Relaxed structures: Cs2TeCl6

In Cs2TeCl6, every Te atom was replaced by S, Ti or Sn. Each began in the structure of Cs2TeCl6, and the atoms and the lattice relaxed within its symmetry.

Cs2TeCl6 (Fm-3m), relaxed in r2SCAN (VASP):
{"group": "Fm-3m", "cell": {"a": 10.545}, "sites": [["Cl", "24e", 0, 0, 0.2422], ["Cs", "8c", 0.25, 0.25, 0.25], ["Te", "4a", 0, 0, 0]]}

Cs2TeCl6 (Fm-3m), relaxed in WC (GPAW):
{"group": "Fm-3m", "cell": {"a": 10.467}, "sites": [["Cl", "24e", 0, 0, 0.2428], ["Cs", "8c", 0.25, 0.25, 0.25], ["Te", "4a", 0, 0, 0]]}

Cs2TeCl6 (Fm-3m), relaxed in SCAN (VASP):
{"group": "Fm-3m", "cell": {"a": 10.499}, "sites": [["Cl", "24e", 0, 0, 0.2437], ["Cs", "8c", 0.25, 0.25, 0.25], ["Te", "4a", 0, 0, 0]]}

Cs2TeCl6 (Fm-3m), relaxed in mBEEF (VASP):
{"group": "Fm-3m", "cell": {"a": 10.731}, "sites": [["Cl", "24e", 0, 0, 0.2378], ["Cs", "8c", 0.25, 0.25, 0.25], ["Te", "4a", 0, 0, 0]]}

Cs2SCl6 (Fm-3m), relaxed in WC (GPAW):
{"group": "Fm-3m", "cell": {"a": 10.189}, "sites": [["Cl", "24e", 0, 0, 0.2279], ["Cs", "8c", 0.25, 0.25, 0.25], ["S", "4a", 0, 0, 0]]}

Cs2SCl6 (Fm-3m), relaxed in SCAN (VASP):
{"group": "Fm-3m", "cell": {"a": 10.25}, "sites": [["Cl", "24e", 0, 0, 0.228], ["Cs", "8c", 0.25, 0.25, 0.25], ["S", "4a", 0, 0, 0]]}

Cs2SCl6 (Fm-3m), relaxed in mBEEF (VASP):
{"group": "Fm-3m", "cell": {"a": 10.492}, "sites": [["Cl", "24e", 0, 0, 0.2226], ["Cs", "8c", 0.25, 0.25, 0.25], ["S", "4a", 0, 0, 0]]}

Cs2TiCl6 (Fm-3m), relaxed in r2SCAN (VASP):
{"group": "Fm-3m", "cell": {"a": 10.314}, "sites": [["Cl", "24e", 0, 0, 0.2284], ["Cs", "8c", 0.25, 0.25, 0.25], ["Ti", "4a", 0, 0, 0]]}

Cs2TiCl6 (Fm-3m), relaxed in WC (GPAW):
{"group": "Fm-3m", "cell": {"a": 10.205}, "sites": [["Cl", "24e", 0, 0, 0.2295], ["Cs", "8c", 0.25, 0.25, 0.25], ["Ti", "4a", 0, 0, 0]]}

Cs2TiCl6 (Fm-3m), relaxed in mBEEF (VASP):
{"group": "Fm-3m", "cell": {"a": 10.499}, "sites": [["Cl", "24e", 0, 0, 0.2246], ["Cs", "8c", 0.25, 0.25, 0.25], ["Ti", "4a", 0, 0, 0]]}

Cs2SnCl6 (Fm-3m), relaxed in WC (GPAW):
{"group": "Fm-3m", "cell": {"a": 10.39}, "sites": [["Cl", "24e", 0, 0, 0.2357], ["Cs", "8c", 0.25, 0.25, 0.25], ["Sn", "4a", 0, 0, 0]]}

Cs2SnCl6 (Fm-3m), relaxed in mBEEF (VASP):
{"group": "Fm-3m", "cell": {"a": 10.643}, "sites": [["Cl", "24e", 0, 0, 0.2305], ["Cs", "8c", 0.25, 0.25, 0.25], ["Sn", "4a", 0, 0, 0]]}
